Relaxed structures: YbHgSn

Biaxial strain was applied to YbHgSn in the (0001) plane. Positive strain is tensile. The atoms and the rest of the lattice relaxed, so that the only stress is the imposed one.

YbHgSn (P63mc), relaxed in r2SCAN (our DFT code) (doubtful: two programs disagree under PBEsol):
{"group": "P6_3mc", "cell": {"a": 4.824, "c": 7.661}, "sites": [["Hg", "2b", "1/3", "2/3", 0.187], ["Sn", "2b", "1/3", "2/3", 0.7857], ["Yb", "2a", 0, 0, 0.0033]]}

YbHgSn (P63mc), relaxed in r2SCAN-L (VASP):
{"group": "P6_3mc", "cell": {"a": 4.814, "c": 7.711}, "sites": [["Hg", "2b", "1/3", "2/3", 0.1845], ["Sn", "2b", "1/3", "2/3", 0.7888], ["Yb", "2a", 0, 0, 0.0027]]}

YbHgSn (P63mc), relaxed in r2SCAN+SOC (our DFT code):
{"group": "P6_3mc", "cell": {"a": 4.81, "c": 7.605}, "sites": [["Hg", "2b", "1/3", "2/3", 0.1869], ["Sn", "2b", "1/3", "2/3", 0.7846], ["Yb", "2a", 0, 0, 0.0045]]}

YbHgSn (P63mc), relaxed in HSE03 (our DFT code):
{"group": "P6_3mc", "cell": {"a": 4.867, "c": 7.77}, "sites": [["Hg", "2b", "1/3", "2/3", 0.1893], ["Sn", "2b", "1/3", "2/3", 0.7869], ["Yb", "2a", 0, 0, 0.4998]]}

YbHgSn (P63mc), relaxed in HSE06 (our DFT code):
{"group": "P6_3mc", "cell": {"a": 4.857, "c": 7.761}, "sites": [["Hg", "2b", "1/3", "2/3", 0.189], ["Sn", "2b", "1/3", "2/3", 0.7875], ["Yb", "2a", 0, 0, 0.4995]]}

YbHgSn (P63mc), -2% biaxial strain in the (0001) plane, relaxed in r2SCAN (our DFT code):
{"group": "P6_3mc", "cell": {"a": 4.727, "c": 7.806}, "sites": [["Hg", "2b", "1/3", "2/3", 0.1867], ["Sn", "2b", "1/3", "2/3", 0.7871], ["Yb", "2a", 0, 0, 0.0022]]}

YbHgSn (P63mc), -2% biaxial strain in the (0001) plane, relaxed in PBEsol (our DFT code):
{"group": "P6_3mc", "cell": {"a": 4.705, "c": 7.591}, "sites": [["Hg", "2b", "1/3", "2/3", 0.1889], ["Sn", "2b", "1/3", "2/3", 0.7857], ["Yb", "2a", 0, 0, 0.0014]]}

YbHgSn (P63mc), -2% biaxial strain in the (0001) plane, relaxed in r2SCAN+SOC (our DFT code):
{"group": "P6_3mc", "cell": {"a": 4.714, "c": 7.766}, "sites": [["Hg", "2b", "1/3", "2/3", 0.1864], ["Sn", "2b", "1/3", "2/3", 0.786], ["Yb", "2a", 0, 0, 0.0035]]}

YbHgSn (P63mc), -2% biaxial strain in the (0001) plane, relaxed in HSE06 (our DFT code):
{"group": "P6_3mc", "cell": {"a": 4.76, "c": 7.866}, "sites": [["Hg", "2b", "1/3", "2/3", 0.1897], ["Sn", "2b", "1/3", "2/3", 0.7877], ["Yb", "2a", 0, 0, 0.4986]]}

YbHgSn (P63mc), -1% biaxial strain in the (0001) plane, relaxed in r2SCAN (our DFT code):
{"group": "P6_3mc", "cell": {"a": 4.775, "c": 7.728}, "sites": [["Hg", "2b", "1/3", "2/3", 0.1868], ["Sn", "2b", "1/3", "2/3", 0.7864], ["Yb", "2a", 0, 0, 0.0028]]}

YbHgSn (P63mc), -1% biaxial strain in the (0001) plane, relaxed in PBEsol (our DFT code):
{"group": "P6_3mc", "cell": {"a": 4.753, "c": 7.521}, "sites": [["Hg", "2b", "1/3", "2/3", 0.1896], ["Sn", "2b", "1/3", "2/3", 0.7847], ["Yb", "2a", 0, 0, 0.0017]]}

YbHgSn (P63mc), -1% biaxial strain in the (0001) plane, relaxed in r2SCAN+SOC (our DFT code):
{"group": "P6_3mc", "cell": {"a": 4.762, "c": 7.679}, "sites": [["Hg", "2b", "1/3", "2/3", 0.1867], ["Sn", "2b", "1/3", "2/3", 0.7853], ["Yb", "2a", 0, 0, 0.004]]}

YbHgSn (P63mc), -1% biaxial strain in the (0001) plane, relaxed in HSE06 (our DFT code):
{"group": "P6_3mc", "cell": {"a": 4.808, "c": 7.808}, "sites": [["Hg", "2b", "1/3", "2/3", 0.1893], ["Sn", "2b", "1/3", "2/3", 0.7876], ["Yb", "2a", 0, 0, 0.4991]]}

YbHgSn (P63mc), +1% biaxial strain in the (0001) plane, relaxed in r2SCAN (our DFT code):
{"group": "P6_3mc", "cell": {"a": 4.872, "c": 7.602}, "sites": [["Hg", "2b", "1/3", "2/3", 0.1871], ["Sn", "2b", "1/3", "2/3", 0.785], ["Yb", "2a", 0, 0, 0.0039]]}

YbHgSn (P63mc), +1% biaxial strain in the (0001) plane, relaxed in PBEsol (our DFT code):
{"group": "P6_3mc", "cell": {"a": 4.849, "c": 7.402}, "sites": [["Hg", "2b", "1/3", "2/3", 0.1908], ["Sn", "2b", "1/3", "2/3", 0.7828], ["Yb", "2a", 0, 0, 0.0024]]}

YbHgSn (P63mc), +1% biaxial strain in the (0001) plane, relaxed in r2SCAN+SOC (our DFT code):
{"group": "P6_3mc", "cell": {"a": 4.858, "c": 7.542}, "sites": [["Hg", "2b", "1/3", "2/3", 0.187], ["Sn", "2b", "1/3", "2/3", 0.7839], ["Yb", "2a", 0, 0, 0.0051]]}

YbHgSn (P63mc), +1% biaxial strain in the (0001) plane, relaxed in HSE06 (our DFT code):
{"group": "P6_3mc", "cell": {"a": 4.905, "c": 7.717}, "sites": [["Hg", "2b", "1/3", "2/3", 0.1888], ["Sn", "2b", "1/3", "2/3", 0.7872], ["Yb", "2a", 0, 0, 0]]}

YbHgSn (P63mc), +2% biaxial strain in the (0001) plane, relaxed in r2SCAN (our DFT code) (doubtful: two programs disagree under PBEsol):
{"group": "P6_3mc", "cell": {"a": 4.92, "c": 7.55}, "sites": [["Hg", "2b", "1/3", "2/3", 0.1872], ["Sn", "2b", "1/3", "2/3", 0.7843], ["Yb", "2a", 0, 0, 0.0045]]}

YbHgSn (P63mc), +2% biaxial strain in the (0001) plane, relaxed in PBEsol (our DFT code) (doubtful: two programs disagree under PBEsol):
{"group": "P6_3mc", "cell": {"a": 4.897, "c": 7.353}, "sites": [["Hg", "2b", "1/3", "2/3", 0.1913], ["Sn", "2b", "1/3", "2/3", 0.7818], ["Yb", "2a", 0, 0, 0.0029]]}

YbHgSn (P63mc), +2% biaxial strain in the (0001) plane, relaxed in r2SCAN-L (VASP):
{"group": "P6_3mc", "cell": {"a": 4.908, "c": 7.626}, "sites": [["Hg", "2b", "1/3", "2/3", 0.1848], ["Sn", "2b", "1/3", "2/3", 0.7873], ["Yb", "2a", 0, 0, 0.0039]]}

YbHgSn (P63mc), +2% biaxial strain in the (0001) plane, relaxed in r2SCAN+SOC (our DFT code):
{"group": "P6_3mc", "cell": {"a": 4.907, "c": 7.487}, "sites": [["Hg", "2b", "1/3", "2/3", 0.187], ["Sn", "2b", "1/3", "2/3", 0.7832], ["Yb", "2a", 0, 0, 0.0057]]}

YbHgSn (P63mc), +2% biaxial strain in the (0001) plane, relaxed in HSE03 (our DFT code):
{"group": "P6_3mc", "cell": {"a": 4.964, "c": 7.683}, "sites": [["Hg", "2b", "1/3", "2/3", 0.1889], ["Sn", "2b", "1/3", "2/3", 0.7862], ["Yb", "2a", 0, 0, 0.0009]]}

YbHgSn (P63mc), +2% biaxial strain in the (0001) plane, relaxed in HSE06 (our DFT code):
{"group": "P6_3mc", "cell": {"a": 4.954, "c": 7.678}, "sites": [["Hg", "2b", "1/3", "2/3", 0.1885], ["Sn", "2b", "1/3", "2/3", 0.7869], ["Yb", "2a", 0, 0, 0.0006]]}

YbHgSn (P63mc), +2% biaxial strain in the (0001) plane, other dimensions held, relaxed in r2SCAN (our DFT code):
{"group": "P6_3mc", "cell": {"a": 4.92, "c": 7.66}, "sites": [["Hg", "2b", "1/3", "2/3", 0.1859], ["Sn", "2b", "1/3", "2/3", 0.7851], ["Yb", "2a", 0, 0, 0.005]]}

YbHgSn (P63mc), +2% biaxial strain in the (0001) plane, other dimensions held, relaxed in PBEsol (our DFT code):
{"group": "P6_3mc", "cell": {"a": 4.897, "c": 7.457}, "sites": [["Hg", "2b", "1/3", "2/3", 0.1897], ["Sn", "2b", "1/3", "2/3", 0.7831], ["Yb", "2a", 0, 0, 0.0032]]}

YbHgSn (P63mc), +2% biaxial strain in the (0001) plane, other dimensions held, relaxed in r2SCAN+SOC (our DFT code):
{"group": "P6_3mc", "cell": {"a": 4.907, "c": 7.605}, "sites": [["Hg", "2b", "1/3", "2/3", 0.1856], ["Sn", "2b", "1/3", "2/3", 0.7841], ["Yb", "2a", 0, 0, 0.0063]]}

YbHgSn (P63mc), +2% biaxial strain in the (0001) plane, other dimensions held, relaxed in HSE06 (our DFT code):
{"group": "P6_3mc", "cell": {"a": 4.954, "c": 7.76}, "sites": [["Hg", "2b", "1/3", "2/3", 0.1881], ["Sn", "2b", "1/3", "2/3", 0.7872], ["Yb", "2a", 0, 0, 0.0006]]}
